Relaxed structures: Ga4Al3As7

In Ga4Al3As7, one As atom in 14 (site 6 of 7) was replaced by Si, Se or Te. All runs used one cell of 28 atoms, in which the atoms and the lattice relaxed.

Ga4Al3As7 (P1), relaxed in LDA (GPAW):
28
Lattice="6.6055 1.9944 0.0039 0.0003 7.9766 0 -1.1939 3.9882 11.876" pbc="T T T"
Ga 0 3.988 0.006
Ga 0 7.976 0.006
As 4.202 1.994 0.422
As 4.202 5.982 0.422
Ga 3.609 3.988 1.698
Ga 3.609 7.976 1.698
As 1.206 3.989 2.124
As 1.206 7.977 2.124
Ga 0.601 1.994 3.393
Ga 0.602 5.983 3.393
As 4.804 3.989 3.823
As 4.804 7.977 3.823
Al 4.212 5.983 5.09
Al 4.212 9.971 5.09
As 1.81 5.982 5.514
As 1.81 9.971 5.514
Ga 1.202 3.988 6.785
Ga 1.202 7.976 6.785
As 5.405 5.983 7.217
As 5.405 9.971 7.217
Al 4.809 7.977 8.487
Al 4.809 11.965 8.487
As 2.408 3.989 8.911
As 2.408 7.977 8.911
Al 1.804 5.983 10.177
Al 1.804 9.971 10.177
As -0.595 5.982 10.604
As -0.595 9.971 10.604

Si substituting for As (site 6 of 7) in Ga4Al3As7 (P1), 1 in 14, relaxed in LDA (GPAW):
28
Lattice="6.621 1.9734 -0.0071 -0.0048 7.9098 0.0012 -1.2197 3.9575 11.9568" pbc="T T T"
Ga 6.607 1.981 0.01
As 4.206 1.968 0.432
As 4.202 5.941 0.419
Ga 3.606 3.958 1.712
Ga 3.606 7.904 1.737
As 1.197 3.958 2.112
As 1.198 7.909 2.132
Ga 0.59 1.986 3.411
Ga 0.591 5.924 3.42
As 4.807 3.955 3.834
As 4.81 7.904 3.854
Al 4.204 5.925 5.135
Al 4.203 9.888 5.127
As 1.795 5.941 5.536
As 1.796 9.876 5.523
Ga 1.199 3.947 6.818
Ga 1.221 7.915 6.884
As 5.418 9.883 7.235
As 5.422 5.927 7.25
Al 4.791 7.91 8.534
Al 4.801 11.853 8.527
Si 2.414 7.912 8.932
As 2.396 3.956 8.955
Al 1.791 5.967 10.262
Al 1.771 9.853 10.254
As -0.611 5.93 10.667
As -0.631 9.902 10.671
Ga 5.386 9.884 11.944

Se substituting for As (site 6 of 7) in Ga4Al3As7 (P1), 1 in 14, relaxed in LDA (GPAW):
28
Lattice="6.6145 2.0107 0.0155 0.0031 8.0324 -0.026 -1.1614 3.977 11.8677" pbc="T T T"
Ga 0.016 4.029 0.016
Ga 0.024 8.027 -0.013
As 4.219 2.012 0.426
As 4.222 6.014 0.421
Ga 3.625 4.013 1.704
Ga 3.623 8.034 1.673
As 1.223 4.005 2.132
As 1.225 8.021 2.108
Ga 0.613 1.995 3.386
Ga 0.616 6.021 3.376
As 4.821 4.001 3.837
As 4.821 8.02 3.812
Al 4.233 6.017 5.073
Al 4.227 10.025 5.06
As 1.833 5.983 5.503
As 1.825 10.035 5.493
Ga 1.147 8.006 6.638
Ga 1.207 4.003 6.778
As 5.409 6 7.218
As 5.391 10.017 7.219
Al 4.908 8.004 8.484
Al 4.855 12.035 8.477
As 2.446 3.987 8.893
Se 2.432 8 8.894
Al 1.827 5.936 10.201
Al 1.845 10.073 10.193
As -0.568 5.995 10.607
As -0.551 9.993 10.576

Te substituting for As (site 6 of 7) in Ga4Al3As7 (P1), 1 in 14, relaxed in LDA (GPAW):
28
Lattice="6.6359 2.0246 0.008 -0.0004 8.0997 -0.0147 -1.1858 4.028 11.9131" pbc="T T T"
Ga 0.007 4.065 0.004
Ga 6.624 10.111 0.031
As 4.221 2.013 0.486
As 4.236 6.082 0.463
Ga 3.622 4.055 1.712
Ga 3.625 8.092 1.732
As 1.212 4.047 2.122
As 1.212 8.088 2.139
Ga 0.598 2.029 3.366
Ga 0.602 6.059 3.375
As 4.827 4.045 3.846
As 4.831 8.088 3.858
Al 4.234 6.064 5.091
Al 4.229 10.122 5.07
As 1.823 6.025 5.501
As 1.825 10.15 5.473
Ga 1.115 8.095 6.548
Ga 1.216 4.032 6.777
As 5.443 6.035 7.225
As 5.405 10.133 7.225
Al 5.057 8.077 8.472
Al 4.864 12.145 8.51
As 2.444 4.035 8.914
Te 2.421 8.081 8.919
Al 1.794 5.9 10.325
Al 1.794 10.268 10.309
As -0.606 10.113 10.643
As -0.6 6.042 10.684
